Relaxed structures: Ni3Cu2Zn3

Biaxial strain was applied to Ni3Cu2Zn3 in the (001) plane. Positive strain is tensile. Indices refer to the conventional cell of the ordered crystal (Immm). The atoms and the rest of the lattice relaxed, so that the only stress is the imposed one.

Ni3Cu2Zn3 (Immm), unstable to distortion according to a learned potential, relaxed in PBEsol (VASP):
{"group": "Immm", "cell": {"a": 2.758, "b": 4.072, "c": 16.396}, "sites": [["Cu", "4i", 0, 0, 0.2519], ["Ni", "2a", 0, 0, 0], ["Ni", "4j", 0, 0.5, 0.1228], ["Zn", "2c", 0, 0, 0.5], ["Zn", "4j", 0, 0.5, 0.3741]]}

Ni3Cu2Zn3 (Immm), -3% biaxial strain in the (001) plane, relaxed in r2SCAN (VASP):
{"group": "Immm", "cell": {"a": 2.69, "b": 3.956, "c": 16.76}, "sites": [["Cu", "4i", 0, 0, 0.2529], ["Ni", "2a", 0, 0, 0], ["Ni", "4j", 0, 0.5, 0.122], ["Zn", "2c", 0, 0, 0.5], ["Zn", "4j", 0, 0.5, 0.3736]]}

Ni3Cu2Zn3 (Immm), -3% biaxial strain in the (001) plane, relaxed in PBEsol (VASP):
{"group": "Immm", "cell": {"a": 2.675, "b": 3.949, "c": 16.734}, "sites": [["Cu", "4i", 0, 0, 0.2534], ["Ni", "2a", 0, 0, 0], ["Ni", "4j", 0, 0.5, 0.1218], ["Zn", "2c", 0, 0, 0.5], ["Zn", "4j", 0, 0.5, 0.3733]]}

Ni3Cu2Zn3 (Immm), -1.5% biaxial strain in the (001) plane, relaxed in r2SCAN (VASP):
{"group": "Immm", "cell": {"a": 2.731, "b": 4.018, "c": 16.59}, "sites": [["Cu", "4i", 0, 0, 0.2521], ["Ni", "2a", 0, 0, 0], ["Ni", "4j", 0, 0.5, 0.1225], ["Zn", "2c", 0, 0, 0.5], ["Zn", "4j", 0, 0.5, 0.3742]]}

Ni3Cu2Zn3 (Immm), -1.5% biaxial strain in the (001) plane, relaxed in PBEsol (VASP):
{"group": "Immm", "cell": {"a": 2.716, "b": 4.011, "c": 16.56}, "sites": [["Cu", "4i", 0, 0, 0.2524], ["Ni", "2a", 0, 0, 0], ["Ni", "4j", 0, 0.5, 0.1225], ["Zn", "2c", 0, 0, 0.5], ["Zn", "4j", 0, 0.5, 0.3739]]}

Ni3Cu2Zn3 (Immm), +1.5% biaxial strain in the (001) plane, relaxed in r2SCAN (VASP):
{"group": "Immm", "cell": {"a": 2.815, "b": 4.14, "c": 16.274}, "sites": [["Cu", "4i", 0, 0, 0.2516], ["Ni", "2a", 0, 0, 0], ["Ni", "4j", 0, 0.5, 0.1229], ["Zn", "2c", 0, 0, 0.5], ["Zn", "4j", 0, 0.5, 0.3744]]}

Ni3Cu2Zn3 (Immm), +1.5% biaxial strain in the (001) plane, relaxed in PBEsol (VASP):
{"group": "Immm", "cell": {"a": 2.799, "b": 4.133, "c": 16.233}, "sites": [["Cu", "4i", 0, 0, 0.2516], ["Ni", "2a", 0, 0, 0], ["Ni", "4j", 0, 0.5, 0.123], ["Zn", "2c", 0, 0, 0.5], ["Zn", "4j", 0, 0.5, 0.3744]]}

Ni3Cu2Zn3 (Immm), +3% biaxial strain in the (001) plane, relaxed in r2SCAN (VASP):
{"group": "Immm", "cell": {"a": 2.856, "b": 4.201, "c": 16.111}, "sites": [["Cu", "4i", 0, 0, 0.2515], ["Ni", "2a", 0, 0, 0], ["Ni", "4j", 0, 0.5, 0.123], ["Zn", "2c", 0, 0, 0.5], ["Zn", "4j", 0, 0.5, 0.3744]]}

Ni3Cu2Zn3 (Immm), +3% biaxial strain in the (001) plane, relaxed in PBEsol (VASP):
{"group": "Immm", "cell": {"a": 2.84, "b": 4.194, "c": 16.07}, "sites": [["Cu", "4i", 0, 0, 0.2514], ["Ni", "2a", 0, 0, 0], ["Ni", "4j", 0, 0.5, 0.1231], ["Zn", "2c", 0, 0, 0.5], ["Zn", "4j", 0, 0.5, 0.3745]]}

Ni3Cu2Zn3 (Immm), +3% biaxial strain in the (001) plane, other dimensions held, relaxed in r2SCAN (VASP):
{"group": "Immm", "cell": {"a": 2.856, "b": 4.201, "c": 16.435}, "sites": [["Cu", "4i", 0, 0, 0.252], ["Ni", "2a", 0, 0, 0], ["Ni", "4j", 0, 0.5, 0.1227], ["Zn", "2c", 0, 0, 0.5], ["Zn", "4j", 0, 0.5, 0.3745]]}

Ni3Cu2Zn3 (Immm), +3% biaxial strain in the (001) plane, other dimensions held, relaxed in PBEsol (VASP):
{"group": "Immm", "cell": {"a": 2.84, "b": 4.194, "c": 16.396}, "sites": [["Cu", "4i", 0, 0, 0.2519], ["Ni", "2a", 0, 0, 0], ["Ni", "4j", 0, 0.5, 0.1228], ["Zn", "2c", 0, 0, 0.5], ["Zn", "4j", 0, 0.5, 0.3744]]}
